Hexagonal Ho2Co7B3 from first principles

The starting structure is Materials Project mp-976597.

Method
VASP relaxed the atoms and the lattice in PBE, with PBE PAW potentials (B, Co, Ho_3), a 520 eV cutoff, Gaussian smearing of 0.1 eV and 6×6×2 k-points along the computed cell's own vectors. The spins are collinear and spin–orbit coupling is left out, so no moment has an orbital part. An atom's moment is the part within a sphere round it, so the atoms' moments needn't add up to the cell's. In a test, such moments on V to Ni lay typically 0.2 to 0.4 μB from measured ordered moments.

Computing times, on virtual CPUs of a shared Intel Xeon server
Method | k-points | Work | Runs | Total CPU time
PBE (VASP) | 6×6×2 | 1 cell of 24 atoms, relaxed | 5 | 4.1 h
A total includes any relaxation, mostly from another method's geometry, and further runs for band edges, spin states, other properties or references, whose cells and meshes can differ.

The 4f electrons of Ho are frozen in the core, as in Ho³⁺, so no computed moment includes theirs. By Hund's rules the free ion has 10 μB, from spin and orbit together, and a crystal's field can lower that. The PBE formation energy is against the pure elements, each relaxed by the same method, and has no fitted corrections. In a test on known compounds, such values lay typically 0.05 eV per atom from measured enthalpies, and over 0.18 in one case of ten. It doesn't show whether the crystal is stable against other compounds.

Results
Net spin moment of the 24-atom cell, without the 4f electrons of Ho: PBE gives 7.60 μB
Formation energy: PBE gives −0.415 eV/atom
Volume: PBE gives 11.51 Å³ per atom

In PBE the state given has parallel spins, and no gap or one of under 0.1 eV. Its spins started with sizes of 2.5 μB on Co. The crystal was first relaxed from a start with parallel spins, and two other patterns of signs were then tried at that geometry. Both ended with much the same moments as the first. An order that wasn't tried may lie lower. The relaxation kept the symmetry of the atoms and their starting spins. Any distortions of under 0.02 Å were then averaged out.

Structure
The crystal is hexagonal (P6/mmm). Its 24-atom cell in extended XYZ format, in Å:
24
Lattice="5.0042 0 0 -2.5021 4.3338 0 0 0 12.7431" pbc="T T T"
B 0 2.889 3.42
B 2.502 1.445 3.42
B 2.502 1.445 9.323
B 0 2.889 9.323
B 0 2.889 6.372
B 2.502 1.445 6.372
Co 0 2.889 0
Co 2.502 1.445 0
Co 2.502 0 4.896
Co -1.251 2.167 4.896
Co 1.251 2.167 4.896
Co 2.502 0 7.847
Co 1.251 2.167 7.847
Co -1.251 2.167 7.847
Co 2.502 0 1.969
Co -1.251 2.167 1.969
Co 1.251 2.167 1.969
Co 2.502 0 10.774
Co 1.251 2.167 10.774
Co -1.251 2.167 10.774
Ho 0 0 6.372
Ho 0 0 3.325
Ho 0 0 9.418
Ho 0 0 0

Spin moments in μB, without the 4f electrons of Ho, in the same order of atoms:
PBE: −0.02 −0.02 −0.02 −0.02 −0.01 −0.01 1.63 1.63 0.13 0.13 0.13 0.13 0.13 0.13 0.72 0.72 0.72 0.72 0.72 0.72 −0.02 −0.13 −0.13 −0.22